Relaxed structures: GeSb2S2Te2

Sheets with different numbers of (0001) layers were taken from layered GeSb2S2Te2, stacked as in the bulk. Each sheet stands free in vacuum, and its atoms and in-plane lattice relaxed.

GeSb2S2Te2 (R3m), relaxed in rev-vdW-DF2 (Quantum ESPRESSO):
{"group": "R3m", "cell": {"a": 4.087, "c": 39.182}, "sites": [["Ge", "3a", 0, 0, 0.5779], ["S", "3a", 0, 0, 0.2953], ["S", "3a", 0, 0, 0.7066], ["Sb", "3a", 0, 0, 0.4185], ["Sb", "3a", 0, 0, 0.9975], ["Te", "3a", 0, 0, 0.1308], ["Te", "3a", 0, 0, 0.8733]]}

A sheet of GeSb2S2Te2 (R3m), 2 layers, relaxed in rev-vdW-DF2 (Quantum ESPRESSO):
14
Lattice="4.0728 0 0 -2.0364 3.5271 0 0 0 36.1227" pbc="T T F"
Te 0 0 6.394
Sb 2.036 1.176 8.188
S 0 2.351 9.93
Sb 0 0 11.632
S 2.036 1.176 13.016
Ge 0 2.351 15.025
Te 0 0 16.511
Te 2.036 1.176 19.592
Sb 0 2.351 21.395
S 0 0 23.144
Sb 2.036 1.176 24.852
S 0 2.351 26.232
Ge 0 0 28.279
Te 2.036 1.176 29.756
